Relaxed structures: Fe3Pt2Ni7

The amount of Co in Fe3Pt2Ni7 was varied, by putting it in place of one Fe atom (next to 8 Ni and 4 Pt) in cells of 48 and 24 atoms. In each cell the atoms and the lattice relaxed.

Fe3Pt2Ni7 (P-4m2), spin-polarized, relaxed in PBEsol:
{"group": "P-4m2", "cell": {"a": 3.591, "c": 10.702}, "sites": [["Fe", "1a", 0, 0, 0], ["Fe", "2e", 0, 0, 0.3435], ["Ni", "1b", 0.5, 0.5, 0], ["Ni", "2f", 0.5, 0.5, 0.3417], ["Ni", "2g", 0, 0.5, 0.1714], ["Ni", "2g", 0, 0.5, 0.5], ["Pt", "2g", 0, 0.5, 0.8286]]}

Co substituting for Fe (next to 8 Ni and 4 Pt) in Fe3Pt2Ni7 (P-4m2), 8.33% Co, spin-polarized, relaxed in r2SCAN (doubtful: the differences between the cells may be largely numerical noise or rounding):
{"group": "I-4m2", "cell": {"a": 7.244, "c": 21.545}, "sites": [["Co", "2a", 0, 0, 0], ["Fe", "2b", 0, 0, 0.5], ["Fe", "4e", 0, 0, 0.1718], ["Fe", "4e", 0, 0, 0.3282], ["Fe", "4f", 0, 0.5, 0], ["Fe", "4f", 0, 0.5, 0.1712], ["Fe", "4f", 0, 0.5, 0.6708], ["Ni", "8g", 0.25, 0.25, 0.5], ["Ni", "8i", 0, 0.2496, 0.5858], ["Ni", "8i", 0, 0.25, 0.0859], ["Ni", "8i", 0, 0.2503, 0.25], ["Ni", "8i", 0, 0.2505, 0.7499], ["Ni", "16j", 0.2498, 0.2499, 0.3292], ["Pt", "8i", 0, 0.2496, 0.9144], ["Pt", "8i", 0, 0.2499, 0.4144]]}

Co substituting for Fe (next to 8 Ni and 4 Pt) in Fe3Pt2Ni7 (P-4m2), 8.33% Co, spin-polarized, relaxed in PBEsol:
{"group": "I-4m2", "cell": {"a": 7.176, "c": 21.422}, "sites": [["Co", "2a", 0, 0, 0], ["Fe", "2b", 0, 0, 0.5], ["Fe", "4e", 0, 0, 0.1718], ["Fe", "4e", 0, 0, 0.3281], ["Fe", "4f", 0, 0.5, 0.1714], ["Fe", "4f", 0, 0.5, 0.5], ["Fe", "4f", 0, 0.5, 0.671], ["Ni", "8g", 0.2496, 0.2496, 0], ["Ni", "8i", 0, 0.2501, 0.2501], ["Ni", "8i", 0, 0.2502, 0.7498], ["Ni", "8i", 0, 0.2502, 0.0857], ["Ni", "8i", 0, 0.2504, 0.5857], ["Ni", "16j", 0.2499, 0.25, 0.8292], ["Pt", "8i", 0, 0.2488, 0.9146], ["Pt", "8i", 0, 0.2496, 0.4144]]}

Co substituting for Fe (next to 8 Ni and 4 Pt) in Fe3Pt2Ni7 (P-4m2), 16.7% Co, spin-polarized, relaxed in r2SCAN (doubtful: the differences between the cells may be largely numerical noise or rounding):
{"group": "I-42m", "cell": {"a": 5.109, "c": 21.618}, "sites": [["Co", "2a", 0, 0, 0], ["Fe", "2b", 0, 0, 0.5], ["Fe", "4e", 0, 0, 0.1717], ["Fe", "4e", 0, 0, 0.3287], ["Ni", "4c", 0, 0.5, 0], ["Ni", "8h", 0, 0.5, 0.1707], ["Ni", "8i", 0.2496, 0.2496, 0.0859], ["Ni", "8i", 0.25, 0.25, 0.25], ["Pt", "8i", 0.2493, 0.2493, 0.9143]]}

Co substituting for Fe (next to 8 Ni and 4 Pt) in Fe3Pt2Ni7 (P-4m2), 16.7% Co, spin-polarized, relaxed in PBEsol:
{"group": "I-42m", "cell": {"a": 5.081, "c": 21.345}, "sites": [["Co", "2a", 0, 0, 0], ["Fe", "2b", 0, 0, 0.5], ["Fe", "4e", 0, 0, 0.1718], ["Fe", "4e", 0, 0, 0.329], ["Ni", "4c", 0, 0.5, 0], ["Ni", "8h", 0, 0.5, 0.1707], ["Ni", "8i", 0.2498, 0.2498, 0.5857], ["Ni", "8i", 0.2499, 0.2499, 0.7499], ["Pt", "8i", 0.2486, 0.2486, 0.9147]]}
